Relaxed structures: Ti3PtSi4

In Ti3PtSi4, every Pt atom was replaced by Ni or Pd. Each began in the structure of Ti3PtSi4, and the atoms and the lattice relaxed within its symmetry.

Ti3NiSi4 (Pm), relaxed in PBEsol (GPAW):
{"group": "Pm", "cell": {"a": 4.95, "b": 3.893, "c": 5.875, "beta": 103.38}, "sites": [["Ni", "1a", 0.5334, 0, 0.404], ["Si", "1a", 0.0576, 0, 0.4037], ["Si", "1a", 0.4273, 0, 0.9725], ["Si", "1b", 0.7347, 0.5, 0.0536], ["Si", "1b", 0.7737, 0.5, 0.4983], ["Ti", "1a", 0.8979, 0, 0.813], ["Ti", "1b", 0.2505, 0.5, 0.1799], ["Ti", "1b", 0.3249, 0.5, 0.6749]]}

Ti3PdSi4 (Pm), relaxed in PBEsol (GPAW):
{"group": "Pm", "cell": {"a": 4.934, "b": 3.674, "c": 6.429, "beta": 90.48}, "sites": [["Pd", "1a", 0.6246, 0, 0.338], ["Si", "1a", 0.1468, 0, 0.4471], ["Si", "1a", 0.3583, 0, 0.9489], ["Si", "1b", 0.6436, 0.5, 0.0547], ["Si", "1b", 0.8492, 0.5, 0.5412], ["Ti", "1a", 0.8814, 0, 0.8207], ["Ti", "1b", 0.1353, 0.5, 0.1709], ["Ti", "1b", 0.3608, 0.5, 0.6784]]}
